Relaxed structures from a DFT study of SnO2 (P42/mnm) with Br on 2.08% of the O sites (1.1×10²¹ cm⁻³); periodic array of neutral dopants, at the undoped r2SCAN lattice

They can include metastable forms, forms that only their symmetry keeps from distorting, and reference structures, such as a clean host or a free molecule. Many lattices were held, and may come from another functional.

A doped cell (1 Br, 47 O and 24 Sn atoms), relaxed in r2SCAN on the undoped crystal's lattice:
72
Lattice="0 9.5187 0 -9.5187 0 0 4.7593 4.7593 9.6027" pbc="T T T"
Sn -4.759 0.009 0
Br -8.13 1.389 0
O -3.3 1.452 0
O -6.178 3.341 0
O -1.424 3.282 0
Sn -9.509 4.76 0
Sn -4.751 4.768 0
O -8.066 6.218 0
O -3.348 6.17 0
O -1.637 7.881 0
O -6.237 8.095 0
Sn -0.303 9.216 0
O -1.017 0.832 1.588
O -5.62 1.008 1.623
Sn -2.389 2.375 1.606
O -3.863 3.818 1.623
O -8.511 3.899 1.623
O -5.701 5.655 1.623
O -0.945 5.663 1.6
Sn -7.144 7.13 1.606
Sn -2.452 7.067 1.636
O -8.687 8.502 1.588
O -3.855 8.573 1.6
Sn -6.925 2.594 1.775
O -1.434 3.302 3.18
Sn -4.724 4.795 3.244
Sn 0.006 4.773 3.207
O -3.317 6.202 3.216
O 1.472 6.212 3.223
O -6.216 8.085 3.18
O -1.467 8.051 3.176
Sn -4.746 9.525 3.207
Sn 0.014 9.533 3.18
O -3.307 10.99 3.223
O 1.502 11.021 3.183
O -6.138 3.381 3.381
Sn -2.358 2.401 4.801
O 0.92 3.823 4.806
O -3.785 3.879 4.834
O -5.639 5.734 4.834
O -0.936 5.679 4.797
Sn -2.388 7.13 4.76
Sn -7.118 7.16 4.801
O -3.84 8.583 4.797
O 0.975 8.639 4.769
O -5.695 10.438 4.806
O -0.88 10.493 4.769
Sn 2.371 11.89 4.843
O -1.378 8.14 6.222
O -6.227 3.292 6.427
O -1.457 3.326 6.423
Sn -4.745 4.774 6.423
Sn 0.014 4.765 6.395
O 1.453 6.231 6.38
O -3.257 6.261 6.419
O -6.193 8.062 6.423
Sn -4.753 9.532 6.395
Sn 0.036 9.554 6.359
O -3.288 10.971 6.38
O 1.442 10.961 6.387
Sn -2.165 7.353 7.828
O 3.743 5.591 8.014
O -0.86 5.767 7.98
Sn 2.37 7.134 7.997
O 0.896 8.577 7.979
O -3.752 8.658 7.98
O -0.942 10.415 7.979
O 3.814 10.423 8.002
Sn 2.308 11.826 7.966
Sn -2.384 11.889 7.997
O -3.927 13.261 8.014
O 0.904 13.333 8.002

A doped cell (1 Br, 47 O and 24 Sn atoms), relaxed in r2SCAN on the undoped crystal's lattice:
72
Lattice="0 9.5187 0 -9.5187 0 0 4.7593 4.7593 9.6027" pbc="T T T"
O -0.964 0.906 1.596
O -5.548 1.052 1.632
Sn -2.396 2.394 1.611
O -8.563 3.837 1.604
O -3.885 3.81 1.614
O -5.69 5.678 1.625
O -0.925 5.679 1.598
Sn -7.157 7.132 1.601
Sn -2.442 7.067 1.633
O 0.78 8.468 1.582
O -3.86 8.557 1.606
Sn -6.957 2.586 1.757
O -1.458 3.331 3.187
Sn -4.728 4.794 3.238
Sn 0.006 4.768 3.205
O -3.293 6.179 3.215
O 1.489 6.186 3.215
O -6.24 8.109 3.171
O -1.487 8.075 3.177
Sn -4.738 9.528 3.208
Sn 0.018 9.526 3.181
O -3.273 10.971 3.226
O 1.522 10.993 3.181
O -6.175 3.404 3.359
Sn -2.355 2.399 4.807
O 0.903 3.804 4.801
O -3.808 3.852 4.827
O -5.62 5.748 4.83
O -0.913 5.699 4.795
Sn -2.384 7.13 4.762
Sn -7.114 7.159 4.794
O -3.857 8.562 4.798
O 0.952 8.613 4.773
O -5.672 10.459 4.805
O -0.861 10.508 4.769
Sn 2.376 11.89 4.837
O -1.417 8.164 6.24
O -6.247 3.316 6.422
O -1.481 3.35 6.429
Sn -4.741 4.766 6.418
Sn 0.021 4.769 6.391
O -3.237 6.233 6.418
O 1.486 6.212 6.373
O -6.217 8.09 6.413
Sn -4.754 9.527 6.394
Sn 0.03 9.553 6.361
O -3.27 10.944 6.385
O 1.466 10.939 6.384
Sn -2.198 7.345 7.841
O 3.794 5.664 8.003
O -0.789 5.812 7.967
Sn 2.363 7.154 7.989
O -3.803 8.596 7.995
O 0.874 8.569 7.984
O -0.931 10.437 7.974
O 3.835 10.439 8.001
Sn 2.317 11.826 7.966
Sn -2.397 11.892 7.999
O -3.98 13.227 8.016
O 0.9 13.317 7.993
Sn 0.031 4.763 9.601
Br -3.064 5.82 9.6
O 1.514 6.178 9.601
O -1.462 8.13 9.601
O 3.308 8.064 9.601
Sn -4.759 9.516 9.601
Sn -0.007 9.541 9.601
O -3.284 10.942 9.601
O 1.438 10.911 9.601
O 3.1 12.691 9.601
O -1.454 12.834 9.601
Sn 4.406 14.065 9.601
